Relaxed structures: SO2

Hydrostatic pressure was applied to SO2. The atoms and the lattice relaxed at each pressure.

SO2 (Aea2), relaxed in PBEsol+D3 (SIESTA):
{"group": "Aea2", "cell": {"a": 5.58, "b": 5.517, "c": 5.608}, "sites": [["O", "8b", 0.1554, 0.1626, 0.1257], ["S", "4a", 0, 0, 0.9846]]}

SO2 (Aea2), at 0.5 GPa, relaxed in PBEsol+D3 (SIESTA):
{"group": "Aea2", "cell": {"a": 5.551, "b": 5.48, "c": 5.568}, "sites": [["O", "8b", 0.1558, 0.1639, 0.1262], ["S", "4a", 0, 0, 0.9837]]}

SO2 (Aea2), at 1 GPa, relaxed in PBEsol+D3 (SIESTA):
{"group": "Aea2", "cell": {"a": 5.527, "b": 5.451, "c": 5.524}, "sites": [["O", "8b", 0.1556, 0.1653, 0.1267], ["S", "4a", 0, 0, 0.9827]]}

SO2 (Aea2), at 2 GPa, relaxed in PBEsol+D3 (SIESTA):
{"group": "Aea2", "cell": {"a": 5.481, "b": 5.397, "c": 5.458}, "sites": [["O", "8b", 0.1563, 0.1669, 0.1275], ["S", "4a", 0, 0, 0.9811]]}
